Relaxed structures: Au2Al

Films of Au2Al with (001) faces were cut to different thicknesses. Each has the bulk's composition, and bare surfaces. The in-plane lattice was held at the bulk's, and all atoms relaxed.

The (001) surface of Au2Al (I4/mmm), 8.7 Å film, relaxed in PBEsol:
6
Lattice="3.3306 0 0 0 3.3306 0 0 0 20.1002" pbc="T T F"
Au 0 0 6.495
Al 1.665 1.665 7.759
Au 0 0 9.274
Au 1.665 1.665 10.826
Al 0 0 12.342
Au 1.665 1.665 13.605

The (001) surface of Au2Al (I4/mmm), 13.1 Å film, relaxed in PBEsol:
9
Lattice="3.3306 0 0 0 3.3306 0 0 0 24.4621" pbc="T T F"
Au 0 0 6.485
Al 1.665 1.665 7.753
Au 0 0 9.263
Au 1.665 1.665 10.852
Al 0 0 12.231
Au 1.665 1.665 13.61
Au 0 0 15.2
Al 1.665 1.665 16.709
Au 0 0 17.977

The (001) surface of Au2Al (I4/mmm), 17.4 Å film, relaxed in PBEsol:
12
Lattice="3.3306 0 0 0 3.3306 0 0 0 28.8241" pbc="T T F"
Au 0 0 6.48
Al 1.665 1.665 7.747
Au 0 0 9.259
Au 1.665 1.665 10.858
Al 0 0 12.242
Au 1.665 1.665 13.608
Au 0 0 15.216
Al 1.665 1.665 16.583
Au 0 0 17.966
Au 1.665 1.665 19.566
Al 0 0 21.077
Au 1.665 1.665 22.344
